Trigonal Ga7P2N3Sb2 from first principles

Ga7P2N3Sb2 was derived from Ga7P2As3Sb2 (R3m; itself made from GaAs by substitution) by replacing As by N.

Method
Structure relaxed by r2SCAN in our DFT code. Relaxed separately: PBEsol (our DFT code).

Computing times, on virtual CPUs of a shared Intel Xeon server
Method | k-points | One run
r2SCAN (our DFT code) | 10×10×10 | 4.9 min on 8 CPUs
r2SCAN (VASP) | 10×10×10 | not given
PBEsol (our DFT code) | 10×10×10 | 2.8 min on 6 CPUs
HISS (our DFT code) | 5×5×5 | 7.7 min on 6 CPUs
HSE06 (our DFT code) | 5×5×5 | 4 min on 6 CPUs
One run is the wall time to compute the 14-atom cell from scratch, at fixed geometry with those k-points, plus any analysis of its bands, orbitals and charges, which differs between methods.

The formation energy's elemental references include orthorhombic P. The density of states is a broadened average over interpolated bands, and can be 20% or more from the value at the Fermi level itself.

Structure
The crystal is trigonal (R3m). Its primitive cell in extended XYZ format, in Å:
14
Lattice="1.8447 3.195 0 -1.8447 3.195 0 0 -2.13 21.8138" pbc="T T T"
P 0 4.26 10.595
P 0 0 7.382
Ga 0 0 0.157
Ga 0 0 17.843
Ga 0 2.13 15.399
Ga 0 4.26 12.966
Ga 0 0 9.749
Ga 0 2.13 6.532
Ga 0 4.26 2.544
N 0 0 15.931
N 0 2.13 13.473
N 0 4.26 0.618
Sb 0 4.26 19.252
Sb 0 2.13 3.895

Properties
Method | Formation energy (eV/atom) | Volume per atom (Å³) | Density of states within 0.4 eV of E_F (states/eV per atom)
r2SCAN | −0.054 | 18.37 | 0.17
PBEsol | −0.017 | 17.98 | 0.23

It has no band gap in r2SCAN.